Tetragonal Mn3FeAl4 from first principles

The starting structure is a calculated one from the Alexandria database (agm006003396).

Method
PBEsol: plane-wave DFT (VASP), gave the structure
PET-OMat-S: machine-learned potential, relaxed for itself
MGGAC: meta-GGA DFT (VASP), at the PBEsol geometry

Computing times, on virtual CPUs of a shared Intel Xeon server
Method | k-points | One run
PBEsol (VASP) | 13×13×3 | not given
MGGAC (VASP) | 13×13×3 | not given
r2SCAN (GPAW) | 13×13×3 | 7.1 min on 8 CPUs
PET-OMat-S | n/a | under 1 s on 1 CPU
PBEsol+DMFT (w2dynamics) | 16×16×4 | not given
One run is the wall time to compute the 8-atom cell from scratch, at fixed geometry with those k-points, plus any analysis of its bands, orbitals and charges, which differs between methods. DMFT's k-points and times are for primitive cells, which can have fewer atoms, and one run covers its bands and all the iterations of its loop.

The formation energy's elemental references include antiferromagnetic fcc Mn. The anisotropy is the energy with the spins across an axis, as a mean over such directions, less that with them along it. Here that axis is the crystal's main axis of symmetry. It is the spin-orbit part alone, with no dipolar or shape energy, for a perfectly ordered crystal at 0 K, from the magnetic force theorem on a finer k-mesh than the one listed (in the first method, 23×23×5). In tests on 17 metals, PBEsol gave the measured sign for 16, but came within a factor of two for only 10. MGGAC is a meta-GGA whose exchange comes from a model hole and depends on the kinetic energy density alone. The spins were started parallel, and another order may lie lower.

Structure
The crystal is tetragonal (P4/mmm). Its primitive cell in extended XYZ format, in Å:
8
Lattice="0 2.0022 -2.0022 0 2.0022 2.0022 12.1917 0 0" pbc="T T T"
Al 1.56 2.002 0
Al 10.632 2.002 0
Al 4.72 2.002 0
Al 7.472 2.002 0
Mn 0 0 0
Mn 3.121 0 0
Mn 9.071 0 0
Fe 6.096 0 0

Properties
Formation energy (eV/atom): PBEsol gives −0.270, PET-OMat-S gives −0.300
Spin moment per atom (μB): PBEsol gives 0.75, MGGAC gives 1.38
Volume per atom (Å³): PBEsol gives 12.22, PET-OMat-S gives 12.95
Magnetocrystalline anisotropy (positive for an easy axis), in meV/atom: PBEsol gives 0.100

It has no band gap in PBEsol, and the states at the Fermi level are mainly Mn d and Fe d. Dynamical mean-field theory (PBEsol+DMFT in w2dynamics; U = 6.6 eV and J = 0.82 eV on Fe d; U = 6 eV and J = 0.76 eV on Mn d) describes the paramagnet at 600 K. Such results depend on U and J. The paramagnet is a bad metal, in which d electrons of Mn scatter too strongly to form quasiparticles, so it has no mass enhancement. It has unscreened d moments of up to 2.1 μB.

Stability
At 0 K, PBEsol finds no imaginary vibration at the zone centre.